Trigonal Fe2Co2Pd3 from first principles

The starting structure is that of Co (Fm-3m), with 3/7 of the Co replaced by Pd and 2/7 of the Co replaced by Fe in one ordered arrangement.

Method
PBEsol: plane-wave DFT, gave the structure
HSE06: hybrid DFT, at the PBEsol geometry
MACE-MPA-0: machine-learned potential, relaxed for itself

Computing times, on virtual CPUs of a shared AMD EPYC server
Method | k-points | One run
PBEsol | 14×14×14 | 4.8 min on 2 CPUs
r2SCAN | 14×14×14 | 4.8 min on 2 CPUs
HSE06 | 11×11×11 | 4.6 min on 16 CPUs
MACE-MPA-0 | n/a | under 1 s on 1 CPU
PBEsol+DMFT (w2dynamics) | 14×14×14 | not given
One run is the wall time to compute the 7-atom cell from scratch, at fixed geometry with those k-points, plus any analysis of its bands, orbitals and charges, which differs between methods. DMFT's k-points and times are for primitive cells, which can have fewer atoms, and one run covers its bands and all the iterations of its loop.

A machine-learned potential finds that this structure, once disturbed, distorts and gains at least 17 meV per atom. HSE06 tends to make a metal's bands too wide and its moments too large, so a GGA is often nearer to measurement. The density of states is a broadened average over interpolated bands, and can be 20% or more from the value at the Fermi level itself. Bulk Fe2Co2Pd3 was computed with parallel spins. At its relaxed geometry under PBEsol, the lower of two antiparallel starts ends within 15 meV per magnetic atom, so the true order is left open.

Structure
The crystal is trigonal (R3m). Its primitive cell in extended XYZ format, in Å:
7
Lattice="1.3341 -2.3108 0 2.6683 0 0 -1.3341 -0.7703 14.4728" pbc="T T T"
Fe 1.334 -2.311 6.139
Fe 1.334 -2.311 12.241
Co 2.668 -1.541 4.306
Co 0 -1.541 10.415
Pd 1.334 -0.77 14.329
Pd 1.334 -0.77 2.2
Pd 1.334 -0.77 8.261

Properties
Property | PBEsol | HSE06 | MACE-MPA-0
Formation energy (eV/atom) | 0.077 | n/a | 0.047
Spin moment per atom (μB) | 1.41 | 1.65 | n/a
Volume per atom (Å³) | 12.75 | n/a | 13.46
Bulk modulus (GPa) | n/a | n/a | 151
Density of states at E_F (states/eV per atom) | 1.14 | 0.41 | n/a
Highest phonon at Γ (cm⁻¹) | 272 | n/a | 248

It has no band gap in PBEsol, and the states at the Fermi level are mainly Co d, Fe d and Pd d. It has none in HSE06 either. Dynamical mean-field theory (PBEsol+DMFT in w2dynamics; U = 7.3 eV and J = 0.88 eV on Co d; U = 6.6 eV and J = 0.82 eV on Fe d; U = 5.1 eV and J = 0.7 eV on Pd d) describes the paramagnet at 600 K. Such results depend on U and J. The paramagnet is a bad metal, in which d electrons of Fe scatter too strongly to form quasiparticles, so it has no mass enhancement. It has unscreened d moments of up to 2.5 μB.

Stability
At 0 K, PBEsol finds it unstable, with imaginary vibration at the zone centre (down to 89i cm⁻¹). In PBEsol it is unstable against its elements.